Relaxed structures: ZnGeAs2

In ZnGeAs2, one Ge atom in 8 was replaced by Sn or Bi. All runs used one cell of 32 atoms, in which the atoms and the lattice relaxed.

Sn substituting for Ge in ZnGeAs2 (I-42d), 1 in 8, relaxed in r2SCAN (our DFT code):
{"group": "I-4", "cell": {"a": 8.065, "c": 22.502}, "sites": [["As", "8g", 0.0004, 0.7488, 0.3124], ["As", "8g", 0.0005, 0.2529, 0.0603], ["As", "8g", 0.0013, 0.2471, 0.5633], ["As", "8g", 0.0016, 0.7616, 0.8167], ["Ge", "2a", 0, 0, 0], ["Ge", "2b", 0, 0, 0.5], ["Ge", "2c", 0, 0.5, 0.25], ["Ge", "8g", 0.2464, 0.2533, 0.1237], ["Sn", "2d", 0, 0.5, 0.75], ["Zn", "4e", 0, 0, 0.2501], ["Zn", "4f", 0, 0.5, 0.503], ["Zn", "8g", 0.247, 0.7471, 0.1237]]}

Sn substituting for Ge in ZnGeAs2 (I-42d), 1 in 8, relaxed in PBEsol (our DFT code):
{"group": "I-4", "cell": {"a": 8.042, "c": 22.447}, "sites": [["As", "8g", 0, 0.2482, 0.5633], ["As", "8g", 0.0002, 0.7629, 0.8167], ["As", "8g", 0.0005, 0.7459, 0.0603], ["As", "8g", 0.0007, 0.2501, 0.3124], ["Ge", "2a", 0, 0, 0], ["Ge", "2b", 0, 0, 0.5], ["Ge", "2c", 0, 0.5, 0.25], ["Ge", "8g", 0.2465, 0.2533, 0.1238], ["Sn", "2d", 0, 0.5, 0.75], ["Zn", "4e", 0, 0, 0.2503], ["Zn", "4f", 0, 0.5, 0.5031], ["Zn", "8g", 0.2469, 0.747, 0.1237]]}

Sn substituting for Ge in ZnGeAs2 (I-42d), 1 in 8, relaxed in N12 (VASP):
{"group": "I-4", "cell": {"a": 8.045, "c": 22.422}, "sites": [["As", "8g", 0.0007, 0.2525, 0.0604], ["As", "8g", 0.0007, 0.7487, 0.3124], ["As", "8g", 0.0013, 0.7614, 0.8167], ["As", "8g", 0.0014, 0.2471, 0.5632], ["Ge", "2a", 0, 0, 0], ["Ge", "2b", 0, 0, 0.5], ["Ge", "2c", 0, 0.5, 0.25], ["Ge", "8g", 0.2467, 0.2531, 0.1238], ["Sn", "2d", 0, 0.5, 0.75], ["Zn", "4e", 0, 0, 0.2501], ["Zn", "4f", 0, 0.5, 0.5027], ["Zn", "8g", 0.2469, 0.2527, 0.3764]]}

Sn substituting for Ge in ZnGeAs2 (I-42d), 1 in 8, relaxed in HISS (our DFT code):
{"group": "I-4", "cell": {"a": 8.036, "c": 22.429}, "sites": [["As", "8g", 0.002, 0.2511, 0.0604], ["As", "8g", 0.0022, 0.747, 0.3124], ["As", "8g", 0.0031, 0.2455, 0.5633], ["As", "8g", 0.0032, 0.7597, 0.8166], ["Ge", "2a", 0, 0, 0], ["Ge", "2b", 0, 0, 0.5], ["Ge", "2c", 0, 0.5, 0.25], ["Ge", "8g", 0.2463, 0.2532, 0.1237], ["Sn", "2d", 0, 0.5, 0.75], ["Zn", "4e", 0, 0, 0.2501], ["Zn", "4f", 0, 0.5, 0.5029], ["Zn", "8g", 0.2472, 0.7473, 0.1237]]}

Bi substituting for Ge in ZnGeAs2 (I-42d), 1 in 8, relaxed in r2SCAN (our DFT code):
{"group": "I-4", "cell": {"a": 8.086, "c": 22.683}, "sites": [["As", "8g", 0.0003, 0.7472, 0.3128], ["As", "8g", 0.0008, 0.7437, 0.0582], ["As", "8g", 0.002, 0.777, 0.8201], ["As", "8g", 0.0026, 0.2457, 0.5641], ["Bi", "2d", 0, 0.5, 0.75], ["Ge", "2a", 0, 0, 0], ["Ge", "2b", 0, 0, 0.5], ["Ge", "2c", 0, 0.5, 0.25], ["Ge", "8g", 0.2417, 0.2553, 0.1226], ["Zn", "4e", 0, 0, 0.2521], ["Zn", "4f", 0, 0.5, 0.5057], ["Zn", "8g", 0.2452, 0.7454, 0.1225]]}

Bi substituting for Ge in ZnGeAs2 (I-42d), 1 in 8, relaxed in PBEsol (our DFT code):
{"group": "I-4", "cell": {"a": 8.063, "c": 22.626}, "sites": [["As", "8g", 0.0002, 0.7785, 0.8198], ["As", "8g", 0.0007, 0.2521, 0.3129], ["As", "8g", 0.0012, 0.2469, 0.5641], ["As", "8g", 0.0017, 0.7429, 0.0584], ["Bi", "2d", 0, 0.5, 0.75], ["Ge", "2a", 0, 0, 0], ["Ge", "2b", 0, 0, 0.5], ["Ge", "2c", 0, 0.5, 0.25], ["Ge", "8g", 0.2422, 0.2548, 0.1227], ["Zn", "4e", 0, 0, 0.2529], ["Zn", "4f", 0, 0.5, 0.5056], ["Zn", "8g", 0.2451, 0.2546, 0.3774]]}

Bi substituting for Ge in ZnGeAs2 (I-42d), 1 in 8, relaxed in N12 (VASP):
{"group": "I-4", "cell": {"a": 8.066, "c": 22.611}, "sites": [["As", "8g", 0.0007, 0.7444, 0.0585], ["As", "8g", 0.0008, 0.7469, 0.3129], ["As", "8g", 0.0019, 0.7771, 0.8199], ["As", "8g", 0.0026, 0.2458, 0.564], ["Bi", "2d", 0, 0.5, 0.75], ["Ge", "2a", 0, 0, 0], ["Ge", "2b", 0, 0, 0.5], ["Ge", "2c", 0, 0.5, 0.25], ["Ge", "8g", 0.2422, 0.2549, 0.1226], ["Zn", "4e", 0, 0, 0.2525], ["Zn", "4f", 0, 0.5, 0.5053], ["Zn", "8g", 0.2453, 0.2544, 0.3773]]}
